Orthorhombic Cs2Pb2Br3I3 from first principles

This crystal was built from Cs2Pb2Cl3I3 (Pmm2; itself made from CsPbI3 by substitution) by replacing Cl by Br.

Method
Structure relaxed by PBE in the program VASP. Also run on that structure: the hybrid HSE06@PBE (GPAW).

Computing times, on virtual CPUs of a shared server
Method | k-points | One run
PBE (VASP) | 4×3×3 | not given
r2SCAN (VASP) | 4×3×3 | not given
HSE06@PBE (GPAW) | 2×2×2 | 2.7 min on 4 CPUs
One run is the wall time to compute the 10-atom cell from scratch, at fixed geometry with those k-points, plus any analysis of its bands, orbitals and charges, which differs between methods.

A machine-learned potential finds that this structure, once disturbed, distorts and gains at least 21 meV per atom. Spin-orbit coupling is left out of the properties listed below, though the crystal holds I and Pb. The formation energy's elemental references include the Br2 molecule and the I2 molecule.

Structure
The crystal is orthorhombic (Pmm2). Its primitive cell in JSON:
{"lattice_angstrom": [[6.2112, 0.0, 0.0], [0.0, 8.7372, 0.0], [0.0, 0.0, 8.8522]], "species": ["Br", "Br", "Br", "I", "I", "I", "Cs", "Cs", "Pb", "Pb"], "fractional": [[0.0, 0.2372, 0.268], [0.5, 0.0, 0.0305], [0.0, 0.7628, 0.268], [0.0, 0.2562, 0.7639], [0.0, 0.7438, 0.7639], [0.5, 0.5, 0.4464], [0.5, 0.5, 0.9878], [0.5, 0.0, 0.4532], [0.0, 0.0, 0.0246], [0.0, 0.5, 0.4937]]}

Properties
Property | Method and value
Band gap (eV) | PBE gives 1.67, HSE06@PBE gives 2.14
Formation energy (eV/atom) | PBE gives −1.256
Volume per atom (Å³) | PBE gives 48.04
Harmonic-mean electron mass (m_e) | PBE gives 0.258

In PBE the gap is direct; the valence edge is mainly I p, Pb s and Br p; the conduction edge is mainly Pb p.

Stability
At 0 K, the machine-learned potential PET-MAD-S 1.6 finds it unstable, with imaginary vibration at the zone centre (down to 26i cm⁻¹).